Relaxed structures: Y3Sc2InN6

In Y3Sc2InN6, one Y atom in 6 (site 2 of 3) was replaced by Ti, La or Pb. All runs used one cell of 24 atoms, in which the atoms and the lattice relaxed.

Y3Sc2InN6 (Cm), relaxed in r2SCAN+SOC:
{"group": "Cm", "cell": {"a": 17.26, "b": 3.351, "c": 5.824, "beta": 109.47}, "sites": [["In", "2a", 0.4995, 0, 0.4955], ["N", "2a", 0.0818, 0.5, 0.9391], ["N", "2a", 0.0844, 0, 0.4027], ["N", "2a", 0.2471, 0, 0.2517], ["N", "2a", 0.2473, 0.5, 0.7422], ["N", "2a", 0.4205, 0, 0.0792], ["N", "2a", 0.4217, 0.5, 0.5911], ["Sc", "2a", 0.0029, 0, 0.0093], ["Sc", "2a", 0.164, 0.5, 0.3289], ["Y", "2a", 0.1617, 0, 0.827], ["Y", "2a", 0.3343, 0.5, 0.1672], ["Y", "2a", 0.3349, 0, 0.6662]]}

Ti substituting for Y (site 2 of 3) in Y3Sc2InN6 (Cm), 1 in 6, relaxed in r2SCAN:
24
Lattice="-0.0006 -6.6108 -0.0017 1.9192 -3.3066 -5.4255 6.6337 1.6547 5.3951" pbc="T T T"
Sc 1.92 -6.586 -5.414
N 2.875 -8.243 -4.17
N 2.893 -4.981 -4.185
Y 3.751 -3.308 -2.752
In 1.003 -8.259 -2.703
Y 3.783 -6.607 -2.741
N 1.908 -6.626 -1.303
N 4.767 -4.836 -1.262
N 1.854 -3.287 -1.303
N 4.775 -1.778 -1.258
Ti 5.589 -3.295 -0.138
Y 5.75 -6.606 0.016
Sc 2.814 -4.952 -0.012
Sc 2.826 -1.657 -0.007
Sc 8.54 -1.684 -0.03
N 3.855 -3.303 1.205
N 3.748 -6.606 1.274
N 6.703 -4.913 1.311
N 6.702 -1.711 1.295
Y 4.797 -4.957 2.681
In 7.579 -3.307 2.684
Y 4.802 -1.651 2.687
N 5.737 -3.312 4.108
N 5.577 0.006 4.208

Ti substituting for Y (site 2 of 3) in Y3Sc2InN6 (Cm), 1 in 6, relaxed in PBEsol:
24
Lattice="-0.0004 -6.5669 -0.0014 1.9091 -3.2845 -5.3911 6.5824 1.6433 5.3552" pbc="T T T"
Sc 1.911 -6.543 -5.381
N 2.858 -8.189 -4.15
N 2.88 -4.947 -4.166
In 0.996 -8.204 -2.686
Y 3.76 -6.563 -2.723
Y 3.726 -3.286 -2.734
N 1.898 -6.583 -1.287
N 4.732 -4.807 -1.258
N 1.847 -3.265 -1.287
N 4.741 -1.765 -1.254
Ti 5.564 -3.271 -0.129
Y 5.705 -6.562 0.01
Sc 2.797 -4.918 -0.014
Sc 8.482 -1.671 -0.037
Sc 2.808 -1.646 -0.007
N 3.826 -3.282 1.198
N 3.721 -6.562 1.267
N 6.645 -4.87 1.281
N 6.64 -1.716 1.262
Y 4.758 -4.924 2.661
In 7.527 -3.285 2.664
Y 4.762 -1.64 2.667
N 5.69 -3.289 4.084
N 5.531 0.005 4.18

Ti substituting for Y (site 2 of 3) in Y3Sc2InN6 (Cm), 1 in 6, relaxed in r2SCAN+SOC:
24
Lattice="-0.0005 -6.6107 -0.0016 1.9196 -3.3065 -5.4258 6.6336 1.6545 5.3949" pbc="T T T"
Sc 1.921 -6.586 -5.415
N 2.875 -8.242 -4.17
N 2.893 -4.981 -4.186
Y 3.751 -3.308 -2.752
In 1.005 -8.259 -2.704
Y 3.783 -6.606 -2.741
N 1.908 -6.627 -1.303
N 4.767 -4.836 -1.262
N 1.854 -3.287 -1.303
N 4.775 -1.779 -1.259
Ti 5.591 -3.294 -0.139
Y 5.75 -6.606 0.016
Sc 2.815 -4.952 -0.012
Sc 2.826 -1.657 -0.006
Sc 8.541 -1.684 -0.03
N 3.854 -3.303 1.206
N 3.748 -6.606 1.274
N 6.704 -4.914 1.311
N 6.702 -1.712 1.294
Y 4.798 -4.957 2.68
In 7.579 -3.307 2.684
Y 4.802 -1.651 2.686
N 5.737 -3.312 4.107
N 5.574 0.005 4.209

La substituting for Y (site 2 of 3) in Y3Sc2InN6 (Cm), 1 in 6, relaxed in r2SCAN:
24
Lattice="0.0001 -6.7486 -0.001 1.988 -3.3752 -5.5434 6.749 1.6879 5.4697" pbc="T T T"
N 3.003 -8.448 -4.354
N 2.979 -5.05 -4.337
Y 3.799 -6.749 -2.827
Y 3.806 -3.374 -2.828
N 4.794 -8.397 -1.459
N 4.801 -5.101 -1.462
N 1.94 -6.739 -1.294
N 1.957 -3.383 -1.301
Sc 0.09 -6.73 -0.031
Y 5.836 -6.749 -0.032
Sc 2.847 -5.072 -0.024
Sc 0.09 -3.394 -0.037
La 5.866 -3.375 -0.002
Sc 2.836 -1.678 -0.027
N 3.848 -6.748 1.307
N 3.781 -3.372 1.346
N 6.915 -5.109 1.388
N 6.908 -1.639 1.388
Y 4.818 -5.061 2.736
In 7.721 -3.373 2.739
Y 4.815 -1.687 2.734
In 7.702 -0.001 2.735
N 5.882 -0.003 4.124
N 5.825 -3.371 4.162

La substituting for Y (site 2 of 3) in Y3Sc2InN6 (Cm), 1 in 6, relaxed in PBEsol:
24
Lattice="0.0002 -6.7063 -0.0011 1.978 -3.3541 -5.5078 6.6946 1.6773 5.4274" pbc="T T T"
N 2.991 -8.394 -4.332
N 2.968 -5.019 -4.315
Y 3.765 -6.707 -2.815
Y 3.777 -3.353 -2.814
N 4.762 -8.345 -1.457
N 4.768 -5.068 -1.461
N 1.936 -6.697 -1.277
N 1.952 -3.362 -1.285
Sc 0.085 -6.687 -0.034
Y 5.792 -6.707 -0.035
Sc 2.827 -5.04 -0.026
Sc 0.086 -3.373 -0.042
La 5.819 -3.354 -0.004
Sc 2.815 -1.667 -0.03
N 3.821 -6.705 1.297
N 3.755 -3.352 1.338
N 6.863 -5.076 1.364
N 6.855 -1.63 1.363
Y 4.775 -5.029 2.714
In 7.662 -3.351 2.713
Y 4.771 -1.677 2.712
In 7.645 -0.002 2.712
N 5.776 -3.35 4.138
N 5.83 -0.003 4.102

La substituting for Y (site 2 of 3) in Y3Sc2InN6 (Cm), 1 in 6, relaxed in r2SCAN+SOC:
24
Lattice="0.0001 -6.7477 -0.001 1.9885 -3.3747 -5.5433 6.7483 1.6877 5.4687" pbc="T T T"
N 3.004 -8.447 -4.354
N 2.979 -5.05 -4.337
Y 3.799 -6.749 -2.828
Y 3.807 -3.374 -2.828
N 4.794 -8.396 -1.46
N 4.801 -5.1 -1.462
N 1.94 -6.738 -1.295
N 1.956 -3.383 -1.302
Sc 0.09 -6.729 -0.031
Y 5.836 -6.748 -0.032
Sc 2.847 -5.071 -0.025
Sc 0.09 -3.394 -0.037
La 5.865 -3.374 -0.002
Sc 2.836 -1.678 -0.027
N 3.848 -6.747 1.306
N 3.78 -3.372 1.345
N 6.915 -5.108 1.388
N 6.907 -1.639 1.388
Y 4.818 -5.06 2.735
In 7.72 -3.372 2.739
Y 4.815 -1.687 2.733
In 7.701 -0.001 2.735
N 5.881 -0.003 4.123
N 5.824 -3.37 4.161

Pb substituting for Y (site 2 of 3) in Y3Sc2InN6 (Cm), 1 in 6, relaxed in r2SCAN:
24
Lattice="0.0016 -6.7055 -0.0001 1.9553 -3.3533 -5.4951 6.7511 1.6748 5.4638" pbc="T T T"
N 2.939 -8.394 -4.27
N 2.924 -5.023 -4.276
Y 3.792 -6.704 -2.782
Y 3.813 -3.356 -2.777
In 1.015 -1.678 -2.709
N 4.744 -8.331 -1.416
N 4.754 -5.081 -1.416
N 1.923 -6.699 -1.278
N 1.955 -3.358 -1.27
Sc 0.054 -6.717 -0.007
Y 5.832 -6.707 0
Sc 2.834 -5.028 -0.019
Pb 5.778 -3.354 -0.04
Sc 0.041 -3.338 -0.012
Sc 2.847 -1.68 -0.015
N 3.848 -6.707 1.333
N 3.761 -3.349 1.342
N 6.897 -5.064 1.404
N 6.889 -1.645 1.41
Y 4.864 -5.029 2.723
In 7.712 -3.353 2.734
Y 4.861 -1.679 2.725
N 5.899 -0.007 4.112
N 5.814 -3.351 4.158

Pb substituting for Y (site 2 of 3) in Y3Sc2InN6 (Cm), 1 in 6, relaxed in PBEsol:
24
Lattice="0.0016 -6.6627 -0.0006 1.9459 -3.3323 -5.4637 6.7009 1.6645 5.4261" pbc="T T T"
N 2.927 -8.341 -4.255
N 2.914 -4.991 -4.261
Y 3.768 -6.661 -2.769
Y 3.786 -3.335 -2.765
In 1.015 -1.668 -2.69
N 4.711 -8.277 -1.418
N 4.721 -5.05 -1.418
N 1.917 -6.656 -1.264
N 1.95 -3.337 -1.255
Sc 0.053 -6.674 -0.01
Y 5.794 -6.665 -0.002
Sc 2.814 -4.997 -0.02
Sc 0.041 -3.317 -0.014
Pb 5.736 -3.332 -0.046
Sc 2.826 -1.668 -0.015
N 3.823 -6.664 1.324
N 3.733 -3.328 1.337
N 6.847 -5.031 1.384
N 6.837 -1.636 1.39
Y 4.827 -4.996 2.703
In 7.658 -3.332 2.714
Y 4.823 -1.669 2.705
N 5.766 -3.329 4.138
N 5.851 -0.007 4.09

Pb substituting for Y (site 2 of 3) in Y3Sc2InN6 (Cm), 1 in 6, relaxed in r2SCAN+SOC:
24
Lattice="0.0022 -6.7039 0.0002 1.9551 -3.3524 -5.4936 6.7516 1.6736 5.4632" pbc="T T T"
N 2.94 -8.392 -4.267
N 2.924 -5.022 -4.274
Y 3.792 -6.702 -2.781
Y 3.814 -3.355 -2.776
In 1.018 -1.678 -2.707
N 4.743 -8.329 -1.415
N 4.755 -5.08 -1.415
N 1.924 -6.698 -1.277
N 1.956 -3.358 -1.269
Sc 0.053 -6.716 -0.007
Y 5.834 -6.706 0.002
Sc 2.832 -5.026 -0.018
Pb 5.771 -3.353 -0.043
Sc 0.04 -3.336 -0.011
Sc 2.847 -1.679 -0.014
N 3.85 -6.706 1.334
N 3.76 -3.349 1.342
N 6.9 -5.065 1.406
N 6.891 -1.644 1.412
Y 4.866 -5.029 2.722
In 7.712 -3.354 2.732
Y 4.863 -1.679 2.724
N 5.902 -0.009 4.111
N 5.815 -3.352 4.158
